NaLaVO4 (P4/nmm)

NaLaVO4 was derived from NaLaTiO4 (P4/nmm) by replacing Ti by Hf, then replacing Hf by V.

Method
Structure relaxed by r2SCAN in our DFT code. Also run on that structure: the hybrid HSE06 (VASP). Relaxed separately: PBEsol (our DFT code).

Computing times, on virtual CPUs of a shared AMD EPYC server
Method | k-points | One run
r2SCAN (our DFT code) | 8×8×2 | 86 s on 1 CPU
PBEsol (our DFT code) | 8×8×2 | 87 s on 1 CPU
r2SCAN (our DFT code, second run) | 8×8×2 | 62 s on 1 CPU
TASK (VASP) | 8×8×2 | not given
HSE06 (VASP) | 5×5×1 | not given
One run is the wall time to compute the 14-atom cell from scratch, at fixed geometry with those k-points, plus any analysis of its bands, orbitals and charges, which differs between methods.

The density of states is a broadened average over interpolated bands, and can be 20% or more from the value at the Fermi level itself. Bulk NaLaVO4 was computed with parallel spins. At its relaxed geometry under PBEsol, the lower of two antiparallel starts ends about 20 meV per magnetic atom lower, so the moment, gap and stability given are not the ground state's. That test may not hold for r2SCAN, which finds much larger moments.

Structure
Tetragonal, P4/nmm (No. 129, origin choice 1), with a = 3.766 Å, c = 12.645 Å
O 2c (0, 1/2, 0.4244), 2c (0, 1/2, 0.0860), 4f (0, 0, 0.2528)
Na 2c (1/2, 0, 0.0961)
V 2c (0, 1/2, 0.2181)
La 2c (1/2, 0, 0.3860)

Stability
At 0 K, r2SCAN finds no imaginary vibration at the zone centre.

Properties
Property | Method and value
Band gap (eV) | r2SCAN gives 0.27, HSE06 gives 2.47, PBEsol gives 0.00
Formation energy (eV/atom) | r2SCAN gives −2.941, PBEsol gives −2.723
Spin moment per atom (μB) | r2SCAN gives 0.14, HSE06 gives 0.14, PBEsol gives 0.10
Volume per atom (Å³) | r2SCAN gives 12.81, PBEsol gives 12.57
Bulk modulus (GPa) | PBEsol gives 123
Density of states within 0.4 eV of E_F (states/eV per atom) | PBEsol gives 0.47

The r2SCAN gap is so narrow that the bands may be crossed or inverted. TASK in the program VASP disagrees on the density of states within 0.4 eV of E_F, giving 0.27 states/eV per atom.